Relaxed structures: Ti3Co2NiSi3

Biaxial strain was applied to Ti3Co2NiSi3 in the (001) plane. Positive strain is tensile. Indices refer to the conventional cell of the ordered crystal (Cm). The atoms and the rest of the lattice relaxed, so that the only stress is the imposed one.

Ti3Co2NiSi3 (Cm), relaxed in PBEsol (VASP):
{"group": "Cm", "cell": {"a": 13.103, "b": 3.804, "c": 5.655, "beta": 115.38}, "sites": [["Co", "2a", 0.1698, 0.5, 0.6742], ["Co", "2a", 0.4986, 0.5, 0.0035], ["Ni", "2a", 0.3316, 0, 0.3236], ["Si", "2a", 0.1662, 0, 0.9203], ["Si", "2a", 0.3288, 0.5, 0.0725], ["Si", "2a", 0.3351, 0.5, 0.5849], ["Ti", "2a", 0.0024, 0.5, 0.7448], ["Ti", "2a", 0.1732, 0, 0.4333], ["Ti", "2a", 0.4943, 0, 0.2428]]}

Ti3Co2NiSi3 (Cm), -0.75% biaxial strain in the (001) plane, relaxed in r2SCAN (VASP):
{"group": "Cm", "cell": {"a": 13.05, "b": 3.783, "c": 5.721, "beta": 114.77}, "sites": [["Co", "2a", 0.1709, 0.5, 0.6766], ["Co", "2a", 0.4983, 0.5, 0.0025], ["Ni", "2a", 0.3313, 0, 0.3237], ["Si", "2a", 0.1683, 0, 0.9237], ["Si", "2a", 0.3265, 0.5, 0.0684], ["Si", "2a", 0.3359, 0.5, 0.5853], ["Ti", "2a", 0.0031, 0.5, 0.7438], ["Ti", "2a", 0.1728, 0, 0.4352], ["Ti", "2a", 0.4928, 0, 0.2408]]}

Ti3Co2NiSi3 (Cm), -0.75% biaxial strain in the (001) plane, relaxed in PBEsol (VASP):
{"group": "Cm", "cell": {"a": 13.005, "b": 3.776, "c": 5.681, "beta": 114.94}, "sites": [["Co", "2a", 0.1701, 0.5, 0.6745], ["Co", "2a", 0.4986, 0.5, 0.0037], ["Ni", "2a", 0.3315, 0, 0.3237], ["Si", "2a", 0.167, 0, 0.9217], ["Si", "2a", 0.3277, 0.5, 0.0701], ["Si", "2a", 0.3357, 0.5, 0.5853], ["Ti", "2a", 0.0024, 0.5, 0.7444], ["Ti", "2a", 0.1728, 0, 0.4331], ["Ti", "2a", 0.4941, 0, 0.2435]]}

Ti3Co2NiSi3 (Cm), +0.75% biaxial strain in the (001) plane, relaxed in r2SCAN (VASP):
{"group": "Cm", "cell": {"a": 13.184, "b": 3.84, "c": 5.673, "beta": 115.13}, "sites": [["Co", "2a", 0.1705, 0.5, 0.6644], ["Co", "2a", 0.4982, 0.5, 0.9943], ["Ni", "2a", 0.3314, 0, 0.3399], ["Si", "2a", 0.1664, 0, 0.4126], ["Si", "2a", 0.329, 0.5, 0.5836], ["Si", "2a", 0.3347, 0.5, 0.0848], ["Ti", "2a", 0.003, 0.5, 0.2617], ["Ti", "2a", 0.1736, 0, 0.912], ["Ti", "2a", 0.4934, 0, 0.7467]]}

Ti3Co2NiSi3 (Cm), +0.75% biaxial strain in the (001) plane, relaxed in PBEsol (VASP):
{"group": "Cm", "cell": {"a": 13.084, "b": 3.833, "c": 5.629, "beta": 114.82}, "sites": [["Co", "2a", 0.1697, 0.5, 0.6648], ["Co", "2a", 0.4986, 0.5, 0.994], ["Ni", "2a", 0.3316, 0, 0.3403], ["Si", "2a", 0.1649, 0, 0.4113], ["Si", "2a", 0.3304, 0.5, 0.5848], ["Si", "2a", 0.3343, 0.5, 0.0842], ["Ti", "2a", 0.0022, 0.5, 0.2597], ["Ti", "2a", 0.1738, 0, 0.9137], ["Ti", "2a", 0.4947, 0, 0.7473]]}

Ti3Co2NiSi3 (Cm), +1.5% biaxial strain in the (001) plane, relaxed in r2SCAN (VASP):
{"group": "Cm", "cell": {"a": 13.088, "b": 3.869, "c": 5.643, "beta": 114.09}, "sites": [["Co", "2a", 0.0019, 0, 0.0048], ["Co", "2a", 0.3292, 0, 0.3375], ["Ni", "2a", 0.1688, 0.5, 0.6585], ["Si", "2a", 0.1667, 0, 0.9167], ["Si", "2a", 0.1675, 0, 0.4175], ["Si", "2a", 0.3367, 0.5, 0.5898], ["Ti", "2a", 0.005, 0.5, 0.2487], ["Ti", "2a", 0.3255, 0.5, 0.0879], ["Ti", "2a", 0.4986, 0, 0.7387]]}

Ti3Co2NiSi3 (Cm), +1.5% biaxial strain in the (001) plane, relaxed in PBEsol (VASP):
{"group": "Cm", "cell": {"a": 13.01, "b": 3.862, "c": 5.601, "beta": 113.85}, "sites": [["Co", "2a", 0.0015, 0, 0.0057], ["Co", "2a", 0.3302, 0, 0.3365], ["Ni", "2a", 0.1686, 0.5, 0.6585], ["Si", "2a", 0.1668, 0, 0.9169], ["Si", "2a", 0.167, 0, 0.4153], ["Si", "2a", 0.3374, 0.5, 0.5904], ["Ti", "2a", 0.0042, 0.5, 0.2497], ["Ti", "2a", 0.3255, 0.5, 0.0862], ["Ti", "2a", 0.4988, 0, 0.7408]]}

Ti3Co2NiSi3 (Cm), +1.5% biaxial strain in the (001) plane, other dimensions held, relaxed in r2SCAN (VASP):
{"group": "Cm", "cell": {"a": 13.309, "b": 3.869, "c": 5.713, "beta": 115.22}, "sites": [["Co", "2a", 0.1707, 0.5, 0.6641], ["Co", "2a", 0.4983, 0.5, 0.9946], ["Ni", "2a", 0.3313, 0, 0.3401], ["Si", "2a", 0.166, 0, 0.4118], ["Si", "2a", 0.3292, 0.5, 0.5844], ["Si", "2a", 0.3348, 0.5, 0.0847], ["Ti", "2a", 0.003, 0.5, 0.2622], ["Ti", "2a", 0.1737, 0, 0.911], ["Ti", "2a", 0.4932, 0, 0.7472]]}

Ti3Co2NiSi3 (Cm), +1.5% biaxial strain in the (001) plane, other dimensions held, relaxed in PBEsol (VASP):
{"group": "Cm", "cell": {"a": 13.214, "b": 3.862, "c": 5.671, "beta": 114.93}, "sites": [["Co", "2a", 0.0013, 0, 0.0057], ["Co", "2a", 0.3302, 0, 0.3355], ["Ni", "2a", 0.1685, 0.5, 0.6596], ["Si", "2a", 0.1657, 0, 0.9159], ["Si", "2a", 0.1695, 0, 0.4145], ["Si", "2a", 0.3354, 0.5, 0.5896], ["Ti", "2a", 0.0054, 0.5, 0.2521], ["Ti", "2a", 0.3262, 0.5, 0.0874], ["Ti", "2a", 0.4978, 0, 0.7396]]}
